Relaxed structures from a DFT study of interstitial P in As2Se3 (P21/c)

They can include metastable forms and reference structures, such as a clean host or a free molecule. Learned potentials proposed many of the starting structures, and made any amorphous part.

A periodic cell (As24PSe36, charge -3), relaxed in r2SCAN+rVV10:
61
Lattice="0 9.9959 0 0.1042 0 12.0943 12.9675 0 0.0064" pbc="T T T"
As 8.275 6.733 0.188
As 0.136 6.283 0.296
Se 12.909 8.527 1.184
Se 8.973 8.765 1.229
Se 4.64 8.944 1.247
Se 1.88 1.709 1.485
Se 10.493 2.022 1.486
Se 6.253 2.251 1.482
P 3.285 7.144 1.799
Se 1.377 5.108 1.944
Se 10.573 5.553 1.889
Se 6.658 5.985 1.858
As 6.271 8.167 2.849
As 1.663 8.541 2.831
As 10.38 7.658 2.913
As 0.427 2.813 3.176
As 4.819 3.175 3.215
As 9.24 3.216 3.213
Se 4.308 1.025 4.196
Se 8.562 1.042 4.249
Se 12.826 0.674 4.411
Se 0.669 7.037 4.483
Se 4.769 7.231 4.541
Se 8.784 6.953 4.663
Se 10.918 3.812 4.834
Se 1.956 3.754 4.853
Se 6.371 3.963 4.899
As 2.741 1.751 5.907
As 7.044 1.883 5.921
As 11.331 1.734 5.979
As 10.31 8.204 6.114
As 6.256 8.319 6.169
As 1.753 8.377 6.18
Se 10.985 6.186 7.188
Se 2.563 6.375 7.234
Se 6.674 6.309 7.358
Se 4.071 3.028 7.525
Se 8.459 3.094 7.54
Se 12.783 2.905 7.587
Se 0.068 9.134 7.749
Se 8.867 9.201 7.821
Se 4.713 9.363 7.779
As 12.459 7.081 8.937
As 4.041 7.348 8.914
As 8.409 7.138 8.981
As 2.819 1.776 9.22
As 7.018 2.088 9.241
As 11.342 1.885 9.277
Se 2.098 3.834 10.216
Se 6.44 4.225 10.234
Se 10.873 4.043 10.278
Se 2.506 8.518 10.363
Se 11.015 8.004 10.509
Se 6.954 8.04 10.687
Se 12.839 0.937 10.893
Se 4.431 1.221 10.945
Se 8.539 1.252 10.931
As 2.663 6.573 11.772
As 4.898 3.368 11.927
As 0.63 2.972 11.976
As 9.288 3.304 11.951

A periodic cell (As24PSe36, charge -1), relaxed in r2SCAN+rVV10:
61
Lattice="0 9.9959 0 0.1042 0 12.0943 12.9675 0 0.0064" pbc="T T T"
As 8.181 6.954 0.079
As 12.51 6.593 0.262
Se 0.03 8.73 1.226
Se 8.755 8.958 1.238
Se 4.291 8.878 1.286
Se 1.858 1.938 1.493
Se 6.294 2.006 1.491
Se 10.549 2.151 1.486
Se 3.209 5.324 1.465
Se 6.631 6.044 1.767
Se 10.758 5.907 1.87
P 1.099 5.654 2.007
As 5.964 8.095 2.854
As 10.32 8.062 2.857
As 1.408 7.734 2.99
As 0.452 3.03 3.19
As 4.833 2.957 3.206
As 9.186 3.141 3.246
Se 4.238 0.86 4.234
Se 8.589 1.004 4.209
Se 12.879 0.843 4.294
Se 4.63 6.988 4.576
Se 8.88 7.089 4.579
Se 2.061 3.807 4.823
Se 12.92 7.069 4.821
Se 6.346 3.829 4.888
Se 10.801 3.846 4.904
As 2.664 1.744 5.889
As 7.067 1.801 5.935
As 11.382 1.758 5.952
As 5.992 8.22 6.183
As 1.499 8.291 6.239
As 10.299 8.314 6.177
Se 2.158 6.198 7.232
Se 6.74 6.224 7.272
Se 10.838 6.285 7.328
Se 4.086 2.934 7.498
Se 8.464 3.046 7.519
Se 12.778 2.993 7.569
Se 4.402 9.048 7.834
Se 8.746 9.242 7.82
Se 0.091 9.194 7.983
As 3.813 6.912 8.808
As 8.305 7.149 8.906
As 12.363 7.135 9.054
As 2.749 1.833 9.218
As 7.074 2.013 9.237
As 11.323 2.006 9.266
Se 2.236 3.95 10.248
Se 6.401 4.087 10.245
Se 10.786 4.161 10.246
Se 2.481 7.84 10.633
Se 6.88 8.199 10.596
Se 11.003 8.225 10.638
Se 4.367 0.997 10.813
Se 8.623 1.267 10.943
Se 12.851 1.185 10.955
As 4.909 3.056 11.912
As 0.671 3.209 11.949
As 9.246 3.349 11.951
As 4.263 6.924 12.012

A periodic cell (As24PSe36, charge +1), relaxed in r2SCAN+rVV10:
61
Lattice="0 9.9959 0 0.1042 0 12.0943 12.9675 0 0.0064" pbc="T T T"
As 3.87 6.784 0.083
As 8.004 6.808 0.149
As 12.501 6.703 0.194
Se 0.157 8.788 1.176
Se 8.738 8.819 1.238
Se 4.407 8.859 1.18
Se 2.009 1.922 1.489
Se 6.316 2.017 1.501
Se 10.592 2.008 1.507
Se 2.387 5.917 1.815
Se 10.919 5.853 1.834
Se 6.51 5.956 1.877
As 1.88 8.07 2.743
As 10.275 7.94 2.85
As 5.952 8.083 2.877
As 0.602 2.983 3.181
As 4.888 3.014 3.207
As 9.238 3.09 3.213
Se 4.311 0.892 4.206
Se 12.905 0.908 4.246
Se 8.699 0.968 4.253
Se 0.466 6.967 4.411
Se 8.758 6.847 4.479
Se 4.598 7.053 4.637
Se 10.903 3.944 4.749
Se 2.148 3.779 4.868
Se 6.433 3.798 4.899
P 10.661 6.909 5.741
As 2.799 1.735 5.931
As 7.084 1.733 5.918
As 11.455 1.947 5.927
As 1.645 8.139 6.108
As 6.013 8.263 6.236
As 10.463 9.088 6.488
Se 2.232 6.169 7.273
Se 6.671 6.21 7.29
Se 8.475 2.91 7.543
Se 4.197 2.969 7.529
Se 12.941 2.981 7.565
Se 10.405 5.729 7.64
Se 12.639 8.813 7.725
Se 4.451 9.08 7.906
Se 8.822 9.144 8.21
As 12.278 6.685 8.936
As 3.87 6.96 8.898
As 8.163 6.925 9.051
As 2.817 1.932 9.253
As 7.085 1.941 9.297
As 11.479 1.982 9.252
Se 2.223 4.034 10.274
Se 6.517 4.074 10.271
Se 10.913 4.066 10.349
Se 2.468 7.956 10.606
Se 11.148 7.873 10.701
Se 6.688 8.069 10.693
Se 13.006 1.113 10.902
Se 4.387 1.167 10.926
Se 8.7 1.2 10.956
As 0.715 3.142 11.979
As 5.004 3.22 11.987
As 9.309 3.243 12.013

A periodic cell (As24PSe36, charge +3), relaxed in r2SCAN+rVV10:
61
Lattice="0 9.9959 0 0.1042 0 12.0943 12.9675 0 0.0064" pbc="T T T"
P 2.481 0.219 0.099
As 3.753 6.79 0.137
As 8.068 6.789 0.152
As 12.424 6.781 0.189
Se 4.419 8.929 1.109
Se 8.722 8.805 1.238
Se 0.052 8.813 1.346
Se 10.563 1.972 1.483
Se 2.133 2.089 1.503
Se 6.266 2.07 1.474
Se 6.424 5.987 1.825
Se 2.296 5.887 1.862
Se 10.895 5.895 1.876
As 1.69 7.956 2.939
As 10.278 7.997 2.907
As 6.036 8.017 2.986
As 9.218 3.015 3.201
As 4.882 3.096 3.229
As 0.171 3.023 3.395
Se 8.641 0.932 4.242
Se 4.276 0.965 4.19
Se 12.839 0.788 4.272
Se 0.274 6.965 4.624
Se 4.622 7.028 4.629
Se 8.855 6.957 4.602
Se 11.002 3.75 4.807
Se 1.923 3.797 4.851
Se 6.47 3.85 4.88
As 2.677 1.725 5.844
As 7.097 1.797 5.93
As 11.39 1.654 6.025
As 1.684 8.192 6.224
As 10.284 8.183 6.198
As 6.023 8.289 6.241
Se 2.378 6.141 7.235
Se 10.934 6.145 7.269
Se 6.607 6.2 7.267
Se 4.062 2.973 7.461
Se 8.523 2.998 7.539
Se 12.83 2.936 7.572
Se 0.145 9.04 7.914
Se 4.45 9.104 7.903
Se 8.81 9.053 7.928
As 3.978 6.94 8.853
As 12.511 6.929 8.931
As 8.2 6.951 8.937
As 2.541 2.084 9.096
As 7.178 1.915 9.244
As 11.461 1.925 9.315
Se 6.415 4.012 10.211
Se 2.126 4.157 10.231
Se 11.015 4.035 10.363
Se 2.442 7.91 10.551
Se 6.809 8.006 10.64
Se 11.129 7.969 10.668
Se 4.285 1.187 10.763
Se 8.712 1.185 10.943
Se 0.113 1.11 11.006
As 0.684 3.254 11.975
As 4.96 3.254 11.973
As 9.327 3.251 11.977

A periodic cell (As24PSe36, charge -2, atomic moments summing to 0.6 μB), relaxed in r2SCAN+rVV10:
61
Lattice="0 9.9959 0 0.1042 0 12.0943 12.9675 0 0.0064" pbc="T T T"
As 8.247 6.727 0.172
As 12.912 6.375 0.373
Se 12.849 8.63 1.222
Se 8.925 8.772 1.21
Se 4.609 8.923 1.229
Se 1.912 1.742 1.496
Se 10.534 1.999 1.503
Se 6.27 2.195 1.487
P 3.151 7.19 1.696
Se 6.655 5.953 1.848
Se 1.351 5.177 1.908
Se 10.628 5.625 1.896
As 6.23 8.126 2.83
As 10.349 7.732 2.915
As 1.617 8.592 2.854
As 0.478 2.839 3.201
As 4.84 3.143 3.213
As 9.235 3.138 3.228
Se 4.314 1.011 4.218
Se 8.584 1.009 4.265
Se 12.849 0.736 4.42
Se 0.638 7.081 4.494
Se 4.733 7.19 4.519
Se 8.794 6.938 4.659
Se 10.904 3.831 4.825
Se 2.009 3.786 4.856
Se 6.398 3.937 4.888
As 2.763 1.78 5.929
As 7.057 1.875 5.936
As 11.347 1.783 5.998
As 10.325 8.178 6.12
As 6.228 8.293 6.143
As 1.775 8.382 6.185
Se 11.01 6.156 7.188
Se 2.557 6.368 7.231
Se 6.625 6.269 7.334
Se 4.11 3.042 7.541
Se 8.475 3.088 7.544
Se 12.804 2.939 7.599
Se 0.072 9.143 7.737
Se 4.717 9.35 7.762
Se 8.873 9.126 7.85
As 12.526 7.054 8.882
As 4.039 7.341 8.903
As 8.326 7.053 8.952
As 2.844 1.787 9.22
As 11.363 1.907 9.279
As 7.053 2.067 9.252
Se 2.115 3.837 10.221
Se 10.89 4.044 10.307
Se 6.478 4.192 10.259
Se 2.503 8.564 10.328
Se 11.13 7.919 10.542
Se 6.925 8.007 10.673
Se 12.86 0.953 10.893
Se 4.446 1.214 10.949
Se 8.584 1.233 10.933
As 2.548 6.611 11.703
As 0.645 2.98 11.976
As 4.931 3.347 11.951
As 9.307 3.275 11.979

A periodic cell (As24PSe36, atomic moments summing to 0.6 μB), relaxed in r2SCAN+rVV10:
61
Lattice="0 9.9959 0 0.1042 0 12.0943 12.9675 0 0.0064" pbc="T T T"
As 8.07 6.731 0.142
As 3.831 6.766 0.138
As 12.435 6.804 0.12
Se 4.52 8.806 1.186
Se 8.7 8.798 1.167
Se 0.138 8.856 1.157
Se 1.979 2.044 1.47
Se 6.247 2.032 1.464
Se 10.612 2.01 1.504
Se 6.599 5.891 1.91
Se 2.283 5.962 1.859
Se 10.933 5.981 1.858
As 1.751 8.107 2.807
As 10.338 8.116 2.81
As 6.027 8.013 2.9
As 4.827 3.043 3.168
As 0.562 3.074 3.179
As 9.214 3.057 3.196
Se 4.177 0.913 4.12
Se 8.653 0.924 4.181
Se 12.938 0.953 4.194
Se 4.546 7.005 4.572
Se 0.333 7.15 4.582
Se 9.037 7.138 4.619
Se 10.849 3.864 4.811
Se 6.401 3.721 4.876
Se 2.103 3.845 4.878
As 6.958 1.587 5.805
As 2.734 1.767 5.892
As 11.473 1.829 5.932
As 5.978 8.167 6.193
As 1.803 8.297 6.188
As 10.274 8.579 6.154
P 11.436 6.708 6.961
Se 2.372 6.224 7.241
Se 6.434 6.083 7.256
Se 9.874 5.291 7.389
Se 8.354 2.606 7.512
Se 4.185 2.926 7.509
Se 12.894 3.032 7.535
Se 4.522 9.107 7.922
Se 0.356 9.222 7.939
Se 8.739 8.96 7.971
As 8.135 6.781 8.84
As 3.941 6.988 8.934
As 12.633 7.104 8.923
As 2.733 1.971 9.235
As 11.463 2.022 9.248
As 6.984 1.787 9.333
Se 6.491 3.992 10.205
Se 2.201 4.114 10.222
Se 10.872 4.091 10.354
Se 11.112 8.001 10.594
Se 6.741 7.929 10.676
Se 2.544 8.025 10.661
Se 8.679 1.149 10.938
Se 13.004 1.222 10.929
Se 4.251 1.181 10.954
As 4.949 3.249 11.946
As 9.316 3.213 11.983
As 0.692 3.282 11.958

A periodic cell (As24PSe36, charge +2, atomic moments summing to 0.6 μB), relaxed in r2SCAN+rVV10:
61
Lattice="0 9.9959 0 0.1042 0 12.0943 12.9675 0 0.0064" pbc="T T T"
P 2.448 0.239 0.048
As 3.81 6.825 0.189
As 8.095 6.763 0.154
As 12.438 6.806 0.183
Se 8.741 8.785 1.245
Se 0.067 8.831 1.342
Se 4.355 8.902 1.287
Se 2.054 2.133 1.433
Se 6.261 2.041 1.478
Se 10.569 1.998 1.467
Se 6.571 5.867 1.849
Se 2.269 5.905 1.853
Se 10.918 5.899 1.867
As 6.086 7.942 2.941
As 10.308 7.994 2.916
As 1.689 7.959 2.959
As 9.217 3.023 3.192
As 4.875 3.079 3.222
As 0.192 3.039 3.384
Se 8.645 0.927 4.217
Se 4.248 0.954 4.186
Se 12.846 0.81 4.265
Se 8.928 6.938 4.628
Se 0.261 6.962 4.647
Se 4.634 6.983 4.611
Se 1.94 3.8 4.849
Se 10.985 3.766 4.8
Se 6.449 3.83 4.89
As 2.679 1.73 5.858
As 7.095 1.765 5.909
As 11.384 1.681 6.016
As 1.691 8.19 6.228
As 6.028 8.226 6.206
As 10.316 8.191 6.218
Se 2.361 6.136 7.255
Se 6.642 6.18 7.293
Se 10.957 6.159 7.294
Se 4.084 2.968 7.463
Se 8.504 2.986 7.517
Se 12.8 2.949 7.568
Se 0.171 9.052 7.926
Se 4.478 9.081 7.887
Se 8.809 9.069 7.926
As 3.978 6.933 8.86
As 8.208 6.976 8.961
As 12.532 6.951 8.954
As 2.594 2.062 9.123
As 7.161 1.903 9.228
As 11.36 1.974 9.294
Se 6.426 4 10.215
Se 2.136 4.148 10.216
Se 10.841 4.105 10.284
Se 2.487 7.914 10.585
Se 6.805 8.011 10.667
Se 11.138 7.997 10.671
Se 4.322 1.164 10.769
Se 8.686 1.193 10.948
Se 12.966 1.176 10.949
As 0.629 3.28 11.935
As 4.967 3.239 11.977
As 9.291 3.272 11.974

A periodic cell (As24PSe36, charge +3), relaxed in r2SCAN+rVV10:
61
Lattice="0 9.9959 0 0.1042 0 12.0943 12.9675 0 0.0064" pbc="T T T"
As 3.779 6.714 0.132
As 8.073 6.775 0.142
As 12.472 6.804 0.15
Se 4.342 8.869 1.095
Se 8.693 8.817 1.203
Se 0.193 8.839 1.344
Se 1.997 2.05 1.53
Se 6.24 1.99 1.463
Se 10.578 1.996 1.479
Se 6.395 5.97 1.781
Se 2.301 5.844 1.861
Se 10.985 5.989 1.876
As 5.98 8.022 2.909
As 10.267 8.079 2.878
As 1.805 7.905 2.994
As 4.854 3.036 3.197
As 9.217 3.049 3.196
As 0.346 3.011 3.298
Se 12.889 0.836 4.244
Se 4.244 0.925 4.197
Se 8.623 0.953 4.219
Se 4.606 7.021 4.6
Se 8.893 7.014 4.579
Se 0.317 6.993 4.651
Se 1.997 3.821 4.849
Se 10.89 3.798 4.823
Se 6.423 3.837 4.851
As 11.378 1.717 5.941
As 2.691 1.759 5.867
As 7.088 1.802 5.913
As 1.736 8.229 6.244
As 10.309 8.21 6.201
As 6.029 8.306 6.176
Se 10.953 6.159 7.249
Se 2.453 6.166 7.257
Se 6.504 6.21 7.283
Se 4.111 2.997 7.459
Se 8.499 3.01 7.525
Se 12.802 2.978 7.524
Se 0.18 9.049 7.915
Se 8.772 9.055 7.895
Se 4.515 9.159 7.875
As 4.128 6.965 8.784
As 12.524 6.936 8.911
As 8.191 6.953 8.913
As 2.626 2.076 9.113
As 7.128 1.941 9.226
As 11.427 1.959 9.223
Se 6.398 4.016 10.251
Se 10.964 4.034 10.313
Se 2.13 4.123 10.262
Se 2.431 7.921 10.575
Se 6.818 7.998 10.627
Se 4.274 1.13 10.732
Se 11.151 7.981 10.654
Se 8.688 1.185 10.904
Se 13.029 1.113 10.991
As 0.649 3.234 11.987
As 4.916 3.159 11.966
As 9.321 3.225 11.966
P 2.316 9.943 12.08

A periodic cell (As24PSe36, charge +2, atomic moments summing to 0.6 μB), relaxed in r2SCAN+rVV10:
61
Lattice="0 9.9959 0 0.1042 0 12.0943 12.9675 0 0.0064" pbc="T T T"
As 8.183 6.747 0.061
As 3.859 6.745 0.166
As 12.436 6.782 0.154
Se 0.133 8.841 1.169
Se 4.613 8.804 1.166
Se 8.603 8.826 1.242
Se 1.874 2.019 1.442
Se 6.174 2.044 1.388
Se 10.537 2.037 1.434
Se 6.683 5.851 1.775
Se 2.328 5.94 1.877
Se 10.881 5.967 1.855
As 6.338 8.057 2.665
As 1.686 8.061 2.843
As 10.323 8.074 2.867
As 4.637 2.93 3.009
As 0.433 3.023 3.134
As 9.181 3.103 3.142
Se 4.212 0.884 4.174
Se 12.829 0.919 4.156
Se 8.418 1.036 4.176
Se 6.366 3.938 4.592
Se 0.287 7.048 4.567
Se 4.653 7.104 4.592
Se 8.954 7.06 4.595
Se 2.021 3.82 4.819
Se 10.711 3.836 4.853
P 4.589 5.089 5.788
As 2.633 1.736 5.861
As 11.341 1.769 5.89
As 6.957 1.893 5.908
As 1.688 8.237 6.188
As 10.384 8.295 6.175
As 6.104 8.315 6.266
Se 6.732 6.191 7.218
Se 11.004 6.235 7.228
Se 2.312 6.192 7.314
Se 4.07 2.829 7.51
Se 8.411 3.017 7.493
Se 12.764 2.979 7.483
Se 0.2 9.092 7.905
Se 4.523 9.11 7.926
Se 8.863 9.142 7.888
As 3.959 6.994 8.95
As 8.346 7.031 8.911
As 12.55 6.983 8.933
As 7.013 1.97 9.224
As 11.365 1.972 9.207
As 2.583 1.908 9.284
Se 2.111 4.09 10.204
Se 6.401 4.098 10.175
Se 10.8 4.1 10.196
Se 6.872 7.982 10.589
Se 11.152 8.026 10.644
Se 2.552 7.973 10.665
Se 4.192 1.17 10.918
Se 8.594 1.218 10.888
Se 12.952 1.206 10.884
As 0.593 3.276 11.928
As 4.865 3.267 11.86
As 9.269 3.275 11.9

A periodic cell (As24PSe36, charge +1), relaxed in r2SCAN+rVV10:
61
Lattice="0 9.9959 0 0.1042 0 12.0943 12.9675 0 0.0064" pbc="T T T"
As 8.05 6.707 0.149
As 12.279 6.704 0.176
As 3.555 6.4 0.298
P 3.219 8.651 0.763
Se 5.255 9.45 1.059
Se 8.768 8.754 1.2
Se 12.8 8.743 1.306
Se 10.547 1.989 1.448
Se 1.958 1.989 1.459
Se 6.348 2.526 1.451
Se 1.892 5.712 1.908
Se 10.793 5.792 1.892
Se 6.436 6.006 1.858
As 1.476 7.891 2.892
As 10.281 7.919 2.919
As 6.253 8.151 2.903
As 0.495 2.943 3.183
As 9.198 3.028 3.199
As 4.8 3.209 3.202
Se 4.27 1.004 4.084
Se 12.919 0.813 4.188
Se 8.539 0.921 4.167
Se 4.579 7.271 4.472
Se 0.183 6.937 4.743
Se 8.85 6.913 4.652
Se 10.789 3.732 4.879
Se 1.995 3.788 4.888
Se 6.401 3.886 4.877
As 2.765 1.735 5.845
As 11.402 1.662 5.906
As 7.039 1.801 5.877
As 5.993 8.374 6.145
As 10.286 8.18 6.194
As 1.647 8.205 6.252
Se 6.452 6.254 7.242
Se 10.927 6.125 7.262
Se 2.444 6.176 7.295
Se 12.808 2.87 7.513
Se 4.125 2.967 7.479
Se 8.483 2.991 7.474
Se 8.768 9.028 7.908
Se 4.498 9.158 7.912
Se 0.142 9.03 7.966
As 4.202 6.926 8.78
As 8.163 6.923 8.891
As 12.458 6.915 8.95
As 2.722 1.94 9.189
As 11.4 1.869 9.239
As 7.057 2.001 9.192
Se 6.467 4.149 10.145
Se 2.068 4.027 10.182
Se 10.864 4.018 10.199
Se 11.007 7.919 10.634
Se 6.797 7.966 10.636
Se 2.587 7.967 10.743
Se 12.958 1.082 10.928
Se 4.355 1.247 10.85
Se 8.577 1.22 10.909
As 0.61 3.153 11.942
As 9.315 3.259 11.92
As 4.918 3.354 11.862

A periodic cell (As24PSe36, charge +1), relaxed in r2SCAN+rVV10:
61
Lattice="0 9.9959 0 0.1042 0 12.0943 12.9675 0 0.0064" pbc="T T T"
As 3.834 6.718 0.108
As 12.432 6.814 0.131
As 8.197 6.719 0.163
Se 4.585 8.752 1.129
Se 8.739 8.833 1.138
Se 0.16 8.867 1.147
Se 1.966 2.062 1.494
Se 6.327 2.07 1.505
Se 10.475 2.211 1.583
Se 2.3 5.958 1.844
Se 6.687 5.874 1.897
Se 10.93 6.024 1.89
As 1.784 8.11 2.786
As 10.349 8.175 2.816
As 6.069 7.994 2.87
As 4.819 3.047 3.183
As 0.632 3.148 3.208
As 8.936 3.111 3.242
Se 4.205 0.891 4.1
Se 8.57 0.964 4.194
Se 12.845 1.038 4.18
Se 4.584 6.999 4.547
Se 0.354 7.143 4.527
Se 8.966 7.203 4.57
Se 2.184 3.813 4.918
Se 10.849 3.973 4.9
Se 6.32 3.737 4.952
As 6.863 1.578 5.857
As 2.764 1.7 5.902
As 11.517 1.844 6.007
As 10.237 8.561 6.144
As 5.976 8.192 6.182
As 1.771 8.273 6.187
P 11.452 6.688 6.872
Se 10.025 4.993 6.958
Se 6.534 6.127 7.238
Se 2.362 6.199 7.22
Se 8.299 2.554 7.542
Se 4.186 2.858 7.553
Se 12.987 2.963 7.587
Se 0.264 9.115 7.935
Se 4.501 9.078 7.919
Se 8.733 9.012 7.972
As 8.174 6.843 8.859
As 3.924 6.953 8.908
As 12.555 6.982 8.906
As 2.765 1.891 9.302
As 11.455 2.038 9.274
As 6.944 1.764 9.392
Se 6.449 3.999 10.183
Se 2.217 4.062 10.228
Se 10.863 4.159 10.287
Se 6.847 7.865 10.626
Se 2.536 7.978 10.64
Se 11.107 7.996 10.595
Se 4.292 1.171 11.039
Se 8.691 1.227 10.984
Se 12.928 1.241 10.999
As 9.248 3.358 11.929
As 0.69 3.306 11.97
As 4.982 3.277 11.978

A periodic cell (As24PSe36, atomic moments summing to 0.6 μB), relaxed in r2SCAN+rVV10:
61
Lattice="0 9.9959 0 0.1042 0 12.0943 12.9675 0 0.0064" pbc="T T T"
As 8.14 6.947 0.111
As 12.334 6.802 0.215
Se 8.737 8.97 1.234
Se 4.297 8.9 1.305
Se 12.926 8.863 1.269
Se 1.873 1.925 1.489
Se 6.313 2.017 1.488
Se 10.562 2.133 1.476
Se 3.218 5.316 1.478
Se 6.596 6.044 1.786
Se 10.727 5.97 1.872
P 1.138 5.714 2.038
As 1.392 7.855 2.939
As 5.97 8.112 2.877
As 10.264 8.103 2.902
As 0.46 2.964 3.208
As 4.851 2.958 3.207
As 9.185 3.12 3.226
Se 4.277 0.852 4.231
Se 8.599 0.986 4.199
Se 12.864 0.83 4.29
Se 4.612 7.003 4.569
Se 8.85 7.079 4.612
Se 2.062 3.775 4.835
Se 12.939 7.063 4.755
Se 6.363 3.828 4.886
Se 10.8 3.843 4.88
As 2.708 1.726 5.896
As 7.081 1.794 5.926
As 11.368 1.773 5.954
As 5.98 8.227 6.185
As 1.504 8.271 6.224
As 10.28 8.298 6.196
Se 2.136 6.184 7.235
Se 6.694 6.211 7.268
Se 10.853 6.247 7.308
Se 4.111 2.931 7.5
Se 8.489 3.026 7.511
Se 12.798 2.989 7.546
Se 4.389 9.033 7.84
Se 8.767 9.192 7.888
Se 0.07 9.148 7.979
As 3.788 6.907 8.823
As 8.246 7.077 8.912
As 12.421 7.04 8.983
As 2.759 1.839 9.22
As 7.093 1.987 9.219
As 11.36 2.021 9.261
Se 6.434 4.069 10.228
Se 2.252 3.959 10.25
Se 10.798 4.153 10.257
Se 2.489 7.877 10.649
Se 6.86 8.19 10.601
Se 11.036 8.109 10.651
Se 4.375 1.012 10.823
Se 12.891 1.182 10.936
Se 8.645 1.254 10.93
As 4.943 3.072 11.906
As 0.68 3.206 11.949
As 9.25 3.332 11.957
As 4.29 6.973 12.022

A periodic cell (As24PSe36, atomic moments summing to 0.6 μB), relaxed in r2SCAN+rVV10:
61
Lattice="0 9.9959 0 0.1042 0 12.0943 12.9675 0 0.0064" pbc="T T T"
As 12.388 6.572 0.133
As 3.812 6.761 0.115
As 8.105 6.772 0.152
Se 0.11 8.629 1.1
Se 4.413 8.825 1.168
Se 8.791 8.812 1.2
Se 2.234 2.206 1.328
Se 6.224 2.099 1.499
Se 10.476 2.062 1.472
Se 2.337 5.868 1.84
Se 10.845 5.859 1.897
Se 6.586 5.951 1.876
As 1.661 7.963 2.838
As 10.338 8.007 2.884
As 5.982 8.07 2.853
As 0.666 3.204 2.958
As 4.831 3.091 3.237
Se 12.982 0.849 3.343
As 9.287 3.06 3.322
Se 4.223 0.915 4.11
Se 8.71 0.951 4.316
Se 0.25 6.931 4.56
Se 8.923 7.034 4.612
Se 4.598 7.05 4.587
Se 11.175 3.738 4.725
Se 1.982 3.764 4.878
Se 6.403 3.814 4.918
P 0.163 0.618 5.481
As 2.717 1.697 5.857
As 7.109 1.776 5.96
As 1.603 8.144 6.21
As 10.373 8.199 6.232
As 5.984 8.277 6.197
As 11.356 1.943 6.279
Se 2.348 6.087 7.242
Se 10.94 6.084 7.22
Se 6.668 6.225 7.222
Se 4.165 2.97 7.481
Se 8.449 3.032 7.571
Se 12.75 3.141 7.848
Se 4.421 9.082 7.885
Se 8.877 9.093 7.943
Se 0.112 8.878 8.001
As 12.505 6.735 8.941
As 3.897 6.939 8.887
As 8.231 6.976 8.911
As 2.788 1.952 9.201
As 7 2.021 9.264
As 11.332 2.045 9.485
Se 2.221 4.108 10.12
Se 6.469 4.153 10.228
Se 10.658 4.146 10.427
Se 2.461 7.919 10.608
Se 11.14 7.854 10.642
Se 6.827 8 10.628
Se 4.379 1.236 10.881
Se 8.514 1.229 10.99
Se 12.98 1.253 11.055
As 0.804 3.336 11.931
As 4.932 3.312 11.956
As 9.085 3.293 12.072

A periodic cell (As24PSe36, charge -1), relaxed in r2SCAN+rVV10:
61
Lattice="0 9.9959 0 0.1042 0 12.0943 12.9675 0 0.0064" pbc="T T T"
As 12.644 6.745 0.14
As 8.197 6.707 0.224
As 3.548 6.395 0.369
Se 4.149 8.609 1.112
Se 8.798 8.764 1.26
Se 12.906 8.767 1.384
Se 2.052 2.006 1.493
Se 6.387 2.011 1.516
Se 10.671 2.04 1.503
Se 6.605 5.871 1.878
Se 10.592 5.664 1.997
Se 2.103 5.735 2.204
As 5.879 8.014 2.712
As 10.238 7.766 2.961
As 1.562 7.96 2.971
As 0.623 2.984 3.237
As 4.966 3.049 3.218
As 9.298 3.129 3.213
Se 4.372 0.92 4.185
Se 12.982 0.87 4.247
Se 8.703 0.951 4.229
Se 4.617 7.038 4.558
Se 0.193 6.954 4.708
Se 8.67 6.955 4.713
Se 2.177 3.769 4.94
Se 6.51 3.83 4.904
Se 10.912 3.808 4.874
As 2.868 1.71 5.944
As 7.191 1.763 5.926
As 11.448 1.743 5.957
As 6.17 8.215 6.055
As 10.158 8.197 6.187
As 1.596 8.313 6.152
Se 10.853 6.166 7.263
Se 2.447 6.383 7.283
Se 6.455 6.226 7.368
Se 4.248 2.982 7.522
Se 8.598 3.001 7.526
Se 12.895 2.942 7.556
Se 4.668 9.383 7.619
Se 12.885 9.167 7.707
Se 8.741 9.064 7.977
As 12.519 7.037 8.772
As 3.961 7.463 8.855
As 8.127 6.962 8.991
As 2.994 1.792 9.25
As 7.191 1.989 9.25
As 11.477 1.952 9.28
Se 2.302 3.91 10.16
Se 2.377 8.778 10.162
Se 6.631 4.112 10.263
Se 10.925 4.085 10.261
Se 11.265 7.931 10.645
Se 6.812 7.95 10.747
Se 8.739 1.196 10.941
Se 4.576 1.155 10.962
Se 12.993 1.153 10.988
P 1.877 6.804 10.997
As 0.781 3.209 11.946
As 5.124 3.246 11.987
As 9.399 3.255 11.982

A periodic cell (As24PSe36, charge -1), relaxed in r2SCAN+rVV10:
61
Lattice="0 9.9959 0 0.1042 0 12.0943 12.9675 0 0.0064" pbc="T T T"
As 7.935 6.77 0.088
As 12.443 6.827 0.12
As 3.931 6.858 0.136
Se 8.668 8.787 1.168
Se 0.156 8.861 1.166
Se 4.389 8.876 1.32
Se 1.987 2.041 1.459
Se 10.6 1.969 1.48
Se 6.245 2.057 1.47
Se 2.287 5.945 1.822
Se 10.92 5.966 1.826
Se 6.538 5.916 1.927
As 1.776 8.057 2.804
As 10.325 8.103 2.782
As 5.998 8.036 2.922
As 0.55 3.068 3.165
As 4.832 3.063 3.177
As 9.242 3.062 3.175
Se 4.171 0.939 4.138
Se 8.647 0.935 4.165
Se 12.971 0.935 4.186
Se 4.588 6.989 4.62
Se 0.32 7.122 4.589
Se 9.041 7.13 4.598
Se 10.895 3.858 4.747
Se 6.404 3.736 4.888
Se 2.087 3.857 4.87
As 6.965 1.592 5.803
As 2.718 1.784 5.903
As 11.476 1.841 5.894
As 10.322 8.561 6.13
As 6.05 8.131 6.226
As 1.81 8.278 6.153
P 11.458 6.695 6.94
Se 6.484 6.061 7.311
Se 2.393 6.234 7.253
Se 9.834 5.348 7.417
Se 8.347 2.609 7.52
Se 4.18 2.94 7.512
Se 12.865 3.049 7.528
Se 4.559 9.098 7.909
Se 0.386 9.23 7.906
Se 8.786 8.863 7.97
As 8.277 6.673 8.877
As 3.982 6.995 8.942
As 12.602 7.136 8.896
As 2.738 1.973 9.239
As 11.454 2.023 9.246
As 6.97 1.764 9.329
Se 6.483 3.979 10.203
Se 2.193 4.109 10.232
Se 10.85 4.089 10.351
Se 11.102 8.017 10.6
Se 2.575 8.033 10.655
Se 6.577 7.997 10.757
Se 8.657 1.122 10.936
Se 13.004 1.214 10.917
Se 4.253 1.174 10.956
As 4.943 3.252 11.944
As 9.311 3.191 11.971
As 0.682 3.277 11.963
